Relaxed structures: Ba4La3YTe8

One point defect at a time was put into Ba4La3YTe8: Te vacancy (next to 3 Ba and 3 La); Ba vacancy (site 2 of 2); La interstitial. The perfect cell has 32 atoms. Its lattice was held, and the atoms relaxed.

Ba4La3YTe8 (R-3m), relaxed in r2SCAN:
{"group": "R-3m", "cell": {"a": 9.38, "c": 23.698}, "sites": [["Ba", "3a", 0, 0, 0], ["Ba", "9e", 0, 0.5, 0], ["La", "9d", 0, 0.5, 0.5], ["Te", "6c", 0, 0, 0.2436], ["Te", "18h", 0.0087, 0.5044, 0.2417], ["Y", "3b", 0, 0, 0.5]]}

Ba4La3YTe8 (R-3m), relaxed in PBEsol:
{"group": "R-3m", "cell": {"a": 9.212, "c": 23.35}, "sites": [["Ba", "3a", 0, 0, 0], ["Ba", "9e", 0, 0.5, 0], ["La", "9d", 0, 0.5, 0.5], ["Te", "6c", 0, 0, 0.2437], ["Te", "18h", 0.0086, 0.5043, 0.2418], ["Y", "3b", 0, 0, 0.5]]}

Ba4La3YTe8 (R-3m), relaxed in r2SCAN+rVV10:
{"group": "R-3m", "cell": {"a": 9.322, "c": 23.58}, "sites": [["Ba", "3a", 0, 0, 0], ["Ba", "9e", 0, 0.5, 0], ["La", "9d", 0, 0.5, 0.5], ["Te", "6c", 0, 0, 0.2437], ["Te", "18h", 0.0087, 0.5043, 0.2418], ["Y", "3b", 0, 0, 0.5]]}

A neutral Te vacancy (next to 3 Ba and 3 La) in Ba4La3YTe8 (R-3m), 32-atom cell, relaxed in r2SCAN:
{"group": "R3m", "cell": {"a": 9.38, "c": 47.396}, "sites": [["Ba", "3a", 0, 0, 0.0005], ["Ba", "3a", 0, 0, 0.4997], ["Ba", "9b", 0.0001, 0.5001, 0.0004], ["Ba", "9b", 0.1696, 0.3392, 0.8325], ["La", "9b", 0.0008, 0.5004, 0.7505], ["La", "9b", 0.1676, 0.3353, 0.5829], ["Te", "3a", 0, 0, 0.3794], ["Te", "3a", 0, 0, 0.6216], ["Te", "3a", 0, 0, 0.8766], ["Te", "9b", 0.0085, 0.5042, 0.3797], ["Te", "9b", 0.0089, 0.5044, 0.8791], ["Te", "9b", 0.171, 0.342, 0.9541], ["Te", "9b", 0.1713, 0.3425, 0.4542], ["Y", "3a", 0, 0, 0.2497], ["Y", "3a", 0, 0, 0.7505]]}

A neutral Te vacancy (next to 3 Ba and 3 La) in Ba4La3YTe8 (R-3m), 32-atom cell, relaxed in PBEsol:
{"group": "R3m", "cell": {"a": 9.212, "c": 46.701}, "sites": [["Ba", "3a", 0, 0, 0.5003], ["Ba", "3a", 0, 0, 0.9996], ["Ba", "9b", 0.0063, 0.5031, 0.5008], ["Ba", "9b", 0.1667, 0.3334, 0.3329], ["La", "9b", 0.0021, 0.5011, 0.7504], ["La", "9b", 0.167, 0.334, 0.5828], ["Te", "3a", 0, 0, 0.1237], ["Te", "3a", 0, 0, 0.3784], ["Te", "3a", 0, 0, 0.6204], ["Te", "9b", 0.0088, 0.5044, 0.3791], ["Te", "9b", 0.009, 0.5045, 0.879], ["Te", "9b", 0.1707, 0.3414, 0.9538], ["Te", "9b", 0.1709, 0.3418, 0.4544], ["Y", "3a", 0, 0, 0.2495], ["Y", "3a", 0, 0, 0.7503]]}

A neutral Ba vacancy (site 2 of 2) in Ba4La3YTe8 (R-3m), 32-atom cell, relaxed in r2SCAN:
{"group": "C2/m", "cell": {"a": 16.247, "b": 9.38, "c": 16.701, "beta": 108.92}, "sites": [["Ba", "2a", 0, 0, 0], ["Ba", "2b", 0, 0.5, 0], ["Ba", "2d", 0, 0.5, 0.5], ["Ba", "4e", 0.25, 0.25, 0], ["Ba", "4f", 0.25, 0.25, 0.5], ["La", "4i", 0.2494, 0.5, 0.7486], ["La", "8j", 0.0007, 0.2476, 0.7492], ["Te", "4i", 0.1207, 0, 0.365], ["Te", "4i", 0.1214, 0.5, 0.8647], ["Te", "4i", 0.1247, 0.5, 0.3619], ["Te", "4i", 0.1254, 0, 0.8632], ["Te", "8j", 0.1307, 0.2412, 0.6375], ["Te", "8j", 0.1314, 0.2566, 0.1382], ["Y", "4i", 0.2481, 0, 0.7491]]}

A neutral Ba vacancy (site 2 of 2) in Ba4La3YTe8 (R-3m), 32-atom cell, relaxed in PBEsol:
{"group": "C2/m", "cell": {"a": 15.956, "b": 9.212, "c": 16.45, "beta": 108.86}, "sites": [["Ba", "2a", 0, 0, 0], ["Ba", "2b", 0, 0.5, 0], ["Ba", "2d", 0, 0.5, 0.5], ["Ba", "4e", 0.25, 0.25, 0], ["Ba", "4f", 0.25, 0.25, 0.5], ["La", "4i", 0.249, 0.5, 0.7476], ["La", "8j", 0.0006, 0.2479, 0.7494], ["Te", "4i", 0.1198, 0, 0.366], ["Te", "4i", 0.1217, 0.5, 0.8647], ["Te", "4i", 0.1248, 0.5, 0.3621], ["Te", "4i", 0.1254, 0, 0.8635], ["Te", "8j", 0.1297, 0.2396, 0.6363], ["Te", "8j", 0.1315, 0.256, 0.1381], ["Y", "4i", 0.2484, 0, 0.7493]]}

A neutral La interstitial in Ba4La3YTe8 (R-3m), 32-atom cell, relaxed in r2SCAN:
33
Lattice="-9.38 0 0 4.69 -8.1233 0 4.69 -2.7078 15.7986" pbc="T T T"
Ba 0.072 -8.054 0.085
Ba -2.211 -3.964 0.081
Ba -6.946 -3.923 0.108
Ba 4.608 -7.863 0.367
Te 0.134 -5.339 2.184
Te -6.866 -1.28 2.247
Te -4.558 -5.153 2.297
Te -2.335 -1.324 2.286
La -2.204 -6.683 4.008
La 2.493 -6.677 4.005
Y -4.536 -2.605 4.005
La 0.146 -2.625 4.002
Te 0.163 -8.181 5.724
Te 2.649 -3.898 5.713
Te 4.832 -8.051 5.826
Te -2.224 -3.96 5.762
Ba 0.408 -5.439 7.643
Ba 2.512 -9.462 7.925
Ba -2.185 -9.394 7.929
Ba -4.472 -5.351 7.902
Te -1.778 -6.562 9.737
Te 0.22 -2.974 9.772
Te -4.589 -2.664 10.072
Te 2.701 -6.855 10.215
Y 4.114 -9.285 11.904
La 0.154 -8.089 11.889
La 5.519 -6.852 11.904
La -2.189 -3.956 11.904
La 2.439 -3.993 11.919
Te 6.924 -9.294 13.594
Te 0.13 -5.388 13.737
Te 2.146 -9.502 14.036
Te 4.728 -4.903 14.071

A neutral La interstitial in Ba4La3YTe8 (R-3m), 32-atom cell, relaxed in PBEsol:
33
Lattice="-9.2122 0 0 4.6061 -7.978 0 4.6061 -2.6593 15.5669" pbc="T T T"
Ba 0.071 -7.908 0.089
Ba -6.814 -3.853 0.1
Ba -2.168 -3.894 0.069
Ba 4.511 -7.716 0.378
Te 0.133 -5.24 2.148
Te -6.748 -1.256 2.206
Te -2.293 -1.306 2.249
Te -4.472 -5.055 2.262
La -2.164 -6.564 3.949
La 2.449 -6.557 3.946
Y -4.453 -2.556 3.946
La 0.143 -2.577 3.944
Te 0.155 -8.038 5.643
Te 2.604 -3.822 5.63
Te 4.747 -7.904 5.744
Te -2.18 -3.893 5.686
Ba 0.414 -5.35 7.514
Ba 2.468 -9.292 7.803
Ba -2.148 -9.224 7.824
Ba -4.396 -5.249 7.792
Te -1.74 -6.424 9.591
Te 0.206 -2.948 9.626
Te -4.496 -2.603 9.925
Te 2.648 -6.737 10.058
Y 4.033 -9.131 11.73
La 0.141 -7.931 11.723
La 5.416 -6.737 11.73
La -2.159 -3.9 11.73
La 2.413 -3.924 11.736
Te 6.8 -9.134 13.402
Te 0.133 -5.276 13.534
Te 2.09 -9.354 13.833
Te 4.658 -4.8 13.869

A neutral La interstitial in Ba4La3YTe8 (R-3m), 32-atom cell, relaxed in r2SCAN+rVV10:
33
Lattice="-9.3224 0 0 4.6612 -8.0734 0 4.6612 -2.6911 15.7197" pbc="T T T"
Ba 0.073 -8.005 0.083
Ba -6.902 -3.9 0.103
Ba -2.194 -3.941 0.075
Ba 4.571 -7.809 0.367
Te 0.133 -5.307 2.169
Te -6.826 -1.271 2.229
Te -4.529 -5.117 2.283
Te -2.321 -1.318 2.27
La -2.192 -6.643 3.988
La 2.478 -6.635 3.985
Y -4.507 -2.587 3.985
La 0.145 -2.61 3.982
Te 0.16 -8.133 5.7
Te -2.208 -3.938 5.741
Te 2.635 -3.871 5.687
Te 4.801 -8.002 5.801
Ba 0.415 -5.41 7.603
Ba 2.495 -9.403 7.887
Ba -2.175 -9.334 7.895
Ba -4.447 -5.318 7.866
Te -1.766 -6.515 9.685
Te 0.216 -2.962 9.721
Te -4.559 -2.646 10.019
Te 2.679 -6.811 10.155
Y 4.089 -9.227 11.845
La 0.15 -8.037 11.832
La 5.482 -6.814 11.845
La -2.177 -3.934 11.845
La 2.428 -3.97 11.858
Te 6.887 -9.24 13.535
Te 0.129 -5.352 13.67
Te 2.13 -9.449 13.969
Te 4.704 -4.868 14.004
